AgCd2AlO4 (P2/m)

This crystal was derived from AgCd2FeO4 (P2; itself made from CdMnO2 by substitution) by replacing Fe by Al.

How was it computed?
Structure relaxed by PBEsol in the program VASP.

Computing times, on virtual CPUs of a shared server
Method | k-points | One run
PBEsol (VASP) | 7×13×9 | 2.5 min on 6 CPUs
One run is the wall time to compute the 8-atom cell from scratch, at fixed geometry with those k-points, plus any analysis of its bands, orbitals and charges, which differs between methods.

A machine-learned potential finds that this structure, once disturbed, distorts and gains at least 73 meV per atom. The density of states is a broadened average over interpolated bands, and can be 20% or more from the value at the Fermi level itself. The orbitals' densities at the program's own Fermi level add up to more than the PBEsol density of states. Two such values in three are over 10% too low, and some by half.

Where are the atoms?
The crystal is monoclinic (P2/m). Its primitive cell in fractional coordinates:
a, b, c = 7.537, 3, 5.629 Å; α, β, γ = 90°, 131.67°, 90°
O 0.7867 0.25 0.574
O 0.188 0.75 0.8082
O 0.2133 0.25 0.426
O 0.812 0.75 0.1918
Al 0 0.25 0.5
Ag 0.5 0.75 0.5
Cd 0 0.75 0
Cd 0.5 0.25 0

What does the calculation predict?
Formation energy (eV/atom): PBEsol gives −1.341
Volume per atom (Å³): PBEsol gives 11.89
Density of states at E_F (states/eV per atom): PBEsol gives 0.04

It has no band gap in PBEsol, and the states at the Fermi level are mainly O p and Ag d. The machine-learned potential MACE-MPA-0 has no result, as it relaxes the crystal to another structure.